Relaxed structures: La3Sc

The outermost plane of La on both faces of a (0001) film of La3Sc was replaced by Pr, Nd or Lu. The film has 12 atoms in its cell. They relaxed, at the in-plane lattice that an earlier step gave it.

A (0001) film of La3Sc, about 8 Å thick, relaxed in LDA (VASP):
12
Lattice="7.0133 0 0 -3.5066 6.0737 0 0 0 18.6671" pbc="T T F"
Sc 0 4.049 6.55
La 1.745 1.007 6.562
La 5.269 1.007 6.562
La 3.507 4.059 6.562
Sc 3.507 2.025 9.334
La 0 2.214 9.334
La -1.589 4.967 9.334
La 1.589 4.967 9.334
La 1.745 1.007 12.105
La 5.269 1.007 12.105
Sc 0 4.049 12.117
La 3.507 4.059 12.105

A (0001) film of La3Sc, about 8 Å thick, with Lu for the outermost La, relaxed in LDA (VASP):
12
Lattice="7.0133 0 0 -3.5066 6.0737 0 0 0 18.5609" pbc="T T F"
Sc 0 4.049 6.519
Lu 1.791 1.034 6.718
Lu 5.222 1.034 6.718
Lu 3.507 4.006 6.718
Sc 3.507 2.025 9.28
La 0 2.232 9.28
La -1.574 4.958 9.28
La 1.574 4.958 9.28
Lu 1.791 1.034 11.843
Lu 5.222 1.034 11.843
Lu 3.507 4.006 11.843
Sc 0 4.049 12.042
